Relaxed structures: LaZn

In LaZn, every Zn atom was replaced by Cd or In. Each began in the structure of LaZn, and the atoms and the lattice relaxed within its symmetry.

LaZn (Pm-3m), relaxed in r2SCAN+rVV10 (VASP):
{"group": "Pm-3m", "cell": {"a": 3.736}, "sites": [["La", "1a", 0, 0, 0], ["Zn", "1b", 0.5, 0.5, 0.5]]}

LaZn (Pm-3m), relaxed in vdW-DF (SIESTA):
{"group": "Pm-3m", "cell": {"a": 3.802}, "sites": [["La", "1a", 0, 0, 0], ["Zn", "1b", 0.5, 0.5, 0.5]]}

LaCd (Pm-3m), relaxed in r2SCAN+rVV10 (VASP):
{"group": "Pm-3m", "cell": {"a": 3.912}, "sites": [["Cd", "1b", 0.5, 0.5, 0.5], ["La", "1a", 0, 0, 0]]}

LaCd (Pm-3m), relaxed in vdW-DF (SIESTA):
{"group": "Pm-3m", "cell": {"a": 3.974}, "sites": [["Cd", "1b", 0.5, 0.5, 0.5], ["La", "1a", 0, 0, 0]]}

LaIn (Pm-3m), relaxed in vdW-DF (SIESTA):
{"group": "Pm-3m", "cell": {"a": 4.042}, "sites": [["In", "1b", 0.5, 0.5, 0.5], ["La", "1a", 0, 0, 0]]}

LaCd (Pm-3m), held on the lattice of LaZn, relaxed in PBEsol (VASP):
{"group": "Pm-3m", "cell": {"a": 3.688}, "sites": [["Cd", "1b", 0.5, 0.5, 0.5], ["La", "1a", 0, 0, 0]]}

LaCd (Pm-3m), held on the lattice of LaZn, relaxed in r2SCAN+rVV10 (VASP):
{"group": "Pm-3m", "cell": {"a": 3.736}, "sites": [["Cd", "1b", 0.5, 0.5, 0.5], ["La", "1a", 0, 0, 0]]}

LaCd (Pm-3m), held on the lattice of LaZn, relaxed in vdW-DF (SIESTA):
{"group": "Pm-3m", "cell": {"a": 3.802}, "sites": [["Cd", "1b", 0.5, 0.5, 0.5], ["La", "1a", 0, 0, 0]]}
